Relaxed structures: HfZr7N8

In HfZr7N8, one Zr atom in 14 (site 2 of 4) was replaced by Nb, Pb or Bi. All runs used one cell of 32 atoms, in which the atoms and the lattice relaxed.

Nb substituting for Zr (site 2 of 4) in HfZr7N8 (C2/m), 1 in 14, relaxed in r2SCAN:
32
Lattice="0 -6.4582 0 3.7331 3.2291 5.28 -7.459 3.2291 5.2749" pbc="T T T"
N -1.836 -3.228 1.302
Zr -0.931 -1.606 2.639
Zr -0.931 1.606 2.639
Zr -3.747 -0.017 2.66
N -5.574 -3.269 3.986
N -0.027 -3.228 3.976
N -2.778 -1.641 3.99
N 2.809 -1.573 3.985
N 0.006 0.003 3.961
N -2.795 1.646 3.967
Zr -4.695 -1.618 5.222
Zr 0.926 -1.611 5.285
Zr -1.874 0.017 5.305
Zr -4.626 1.611 5.33
Zr 0.944 1.618 5.273
Hf -1.88 3.218 5.293
N -6.527 -1.583 6.585
N -0.944 -1.649 6.58
N -3.748 -0.04 6.566
N -6.544 1.588 6.563
N -0.939 1.656 6.572
N 1.864 3.233 6.596
N -3.692 3.251 6.585
Zr -2.794 -1.579 7.916
Zr -5.556 0.022 7.925
Zr -0.033 0.022 7.907
Nb -2.794 1.56 7.916
Zr -5.575 3.212 7.893
N -1.896 3.251 9.247
N -4.645 4.809 9.252
Zr -3.715 0.017 10.528
Hf -3.709 3.218 10.54

Nb substituting for Zr (site 2 of 4) in HfZr7N8 (C2/m), 1 in 14, relaxed in PBE:
32
Lattice="0 -6.4691 0 3.7438 3.2346 5.2944 -7.4751 3.2346 5.2856" pbc="T T T"
N -1.844 -3.234 1.307
Zr -0.933 -1.611 2.645
Zr -0.933 1.61 2.645
Zr -3.753 -0.015 2.662
N -5.593 -3.261 3.982
N -0.021 -3.234 3.983
N -2.787 -1.64 3.994
N 0.007 0.002 3.97
N -2.801 1.643 3.974
N 2.819 1.589 3.986
Zr -4.7 -1.62 5.244
Zr 0.933 -1.615 5.296
Zr -1.876 0.016 5.312
Zr -4.641 1.615 5.332
Zr 0.945 1.619 5.288
Hf -1.88 3.224 5.304
N -6.539 -1.591 6.601
N -0.941 -1.645 6.599
N -3.748 -0.026 6.594
N -6.554 1.595 6.582
N -0.944 1.65 6.598
N -3.703 3.249 6.605
N 1.871 3.237 6.615
Zr -2.798 -1.59 7.935
Zr -5.573 0.018 7.942
Zr -0.024 0.018 7.929
Nb -2.798 1.576 7.935
Zr -5.588 3.22 7.913
N -4.653 1.65 9.272
N -1.894 3.249 9.265
Zr -3.721 0.016 10.558
Hf -3.717 3.224 10.566

Pb substituting for Zr (site 2 of 4) in HfZr7N8 (C2/m), 1 in 14, relaxed in r2SCAN:
32
Lattice="0 -6.5423 0 3.762 3.2712 5.3276 -7.5402 3.2712 5.3391" pbc="T T T"
Hf -0.01 -3.26 0.024
Zr 0.001 -0.01 0.04
N -1.857 -3.261 1.318
N 0.926 -1.671 1.319
Zr 1.843 0.016 2.648
Zr -3.747 -3.291 2.666
Zr 1.858 -3.291 2.667
Zr -0.945 -1.613 2.667
Zr -3.732 0.016 2.685
Zr -0.945 1.617 2.667
N -0.032 -3.261 4.015
N -2.815 -1.671 4.015
N 0.006 -0.003 4.016
N -2.817 1.674 4.03
N -5.601 -3.422 4.087
N 2.7 -1.601 4.123
N -5.64 0.14 4.105
Hf -1.879 -3.26 5.309
Zr -4.753 -1.641 5.267
Zr -1.89 -0.01 5.293
Zr 0.979 1.639 5.288
Zr 0.894 -1.632 5.373
Zr -4.676 1.631 5.406
N -0.827 1.67 6.538
N -6.612 -1.597 6.642
N -3.828 -0.151 6.585
N 1.867 3.268 6.645
N -3.789 3.411 6.567
N -0.985 -1.662 6.655
Zr -2.834 -1.633 8
Pb -2.834 1.624 8
N -4.682 4.88 9.345

Pb substituting for Zr (site 2 of 4) in HfZr7N8 (C2/m), 1 in 14, relaxed in PBE:
32
Lattice="0 -6.5564 0 3.772 3.2782 5.3419 -7.561 3.2782 5.354" pbc="T T T"
Hf -0.009 -3.266 0.025
Zr -0.002 -0.011 0.036
N -1.868 -3.271 1.324
N 0.932 -1.667 1.326
Zr -3.757 -3.296 2.674
Zr 1.862 -3.296 2.674
Zr -0.947 -1.623 2.674
Zr -3.746 0.015 2.689
Zr 1.851 0.015 2.659
Zr -0.947 1.627 2.674
N -0.027 -3.271 4.024
N -2.827 -1.667 4.022
N 0.003 -0.001 4.02
N -2.825 1.669 4.036
N -5.616 -3.429 4.098
N 2.703 -1.609 4.13
N -5.65 0.141 4.114
Hf -1.886 -3.266 5.323
Zr -4.768 -1.643 5.285
Zr -1.892 -0.011 5.312
Zr 0.984 1.642 5.305
Zr 0.894 -1.636 5.384
Zr -4.688 1.635 5.417
N -3.84 -0.151 6.604
N -0.826 1.669 6.56
N -3.806 3.419 6.588
N -0.985 -1.662 6.678
N -6.63 -1.61 6.666
N 1.874 3.277 6.67
Zr -2.842 -1.637 8.022
Pb -2.842 1.627 8.022
N -4.698 4.895 9.366

Bi substituting for Zr (site 2 of 4) in HfZr7N8 (C2/m), 1 in 14, relaxed in r2SCAN:
32
Lattice="0 -6.5301 0 3.7664 3.2651 5.3298 -7.5248 3.2651 5.3242" pbc="T T T"
Hf -0.02 -3.247 0.036
Zr -0.002 -0.012 0.058
N -1.847 -3.257 1.318
N 0.93 -1.676 1.319
Zr -3.724 -3.293 2.65
Zr 1.829 0.021 2.644
Zr 1.845 -3.293 2.677
Zr -0.94 -1.601 2.664
Zr -3.708 0.021 2.683
Zr -0.94 1.605 2.664
N -5.617 -3.351 4.036
N -0.032 -3.257 4.009
N -2.809 -1.676 4.008
N 0.016 -0.006 4.02
N -2.806 1.677 4.024
N 2.758 -1.601 4.082
N -5.653 0.081 4.057
Hf -1.86 -3.247 5.291
Zr -4.718 -1.634 5.297
Zr -1.877 -0.012 5.269
Zr 0.976 1.633 5.293
Zr 0.911 -1.632 5.364
Zr -4.686 1.631 5.354
N -0.969 -1.659 6.642
N -6.598 -1.588 6.627
N -3.787 -0.086 6.615
N -0.871 1.664 6.575
N -3.751 3.346 6.595
N 1.871 3.259 6.637
Zr -2.819 -1.63 7.991
Bi -2.819 1.624 7.991
N -4.669 4.871 9.339

Bi substituting for Zr (site 2 of 4) in HfZr7N8 (C2/m), 1 in 14, relaxed in PBE:
32
Lattice="0 -6.5451 0 3.7753 3.2725 5.3433 -7.5458 3.2725 5.3399" pbc="T T T"
Hf -0.017 -3.255 0.037
Zr -0.006 -0.015 0.05
N -1.859 -3.267 1.323
N 0.934 -1.669 1.326
Zr -3.735 -3.298 2.66
Zr 1.85 -3.298 2.681
Zr -0.943 -1.614 2.671
Zr -3.724 0.02 2.686
Zr 1.838 0.02 2.655
Zr -0.943 1.618 2.671
N -0.026 -3.267 4.019
N -2.82 -1.669 4.015
N 0.011 -0.003 4.02
N -2.815 1.67 4.029
N -5.63 -3.362 4.051
N 2.758 -1.607 4.092
N -5.662 0.085 4.068
Hf -1.869 -3.255 5.304
Zr -4.733 -1.638 5.313
Zr -1.879 -0.015 5.291
Zr 0.979 1.637 5.311
Zr 0.911 -1.636 5.374
Zr -4.698 1.635 5.368
N -3.801 -0.089 6.631
N -0.868 1.665 6.593
N -3.769 3.358 6.614
N -0.969 -1.66 6.665
N -6.617 -1.603 6.652
N 1.879 3.27 6.665
Zr -2.828 -1.634 8.012
Bi -2.828 1.626 8.012
N -4.687 4.885 9.359
